SnMo3Se8 (Imm2)

SnMo3Se8 was modelled from WMo3Se8 (Imm2; itself made from MoSe2 by substitution) by replacing W by Sn.

We optimised the atoms and lattice with plane-wave PBE+D3(BJ) in VASP, keeping the symmetry.

Computing times, on virtual CPUs of a shared server
Method | k-points | One run
PBE+D3(BJ) (VASP) | 9×9×9 | 2.4 min on 12 CPUs
One run is the wall time to compute the 12-atom cell from scratch, at fixed geometry with those k-points, plus any analysis of its bands, orbitals and charges, which differs between methods.

A machine-learned potential finds that this structure, once disturbed, distorts and gains at least 27 meV per atom. The density of states is a broadened average over interpolated bands, and can be 20% or more from the value at the Fermi level itself.

Orthorhombic, Imm2 (No. 44), with a = 3.344 Å, b = 25.029 Å, c = 6.081 Å
Se 4d (0, 0.0679, 0.312), 4d (0, 0.3147, 0.664), 4d (0, 0.1849, 0.664), 4d (0, 0.4315, 0.364)
Mo 2b (1/2, 0, 0.170), 4d (0, 0.2502, 0.333)
Sn 2a (0, 0, 0.655)

Method | Formation energy (eV/atom) | Volume per atom (Å³) | Density of states within 0.4 eV of E_F (states/eV per atom)
PBE+D3(BJ) | −0.408 | 21.21 | 0.26

It has no band gap in PBE+D3(BJ), and the states at the Fermi level are mainly Mo d and Se p. Local-orbital rev-vdW-DF2 in the program CP2K disagrees on the volume per atom, giving 22.71 Å³.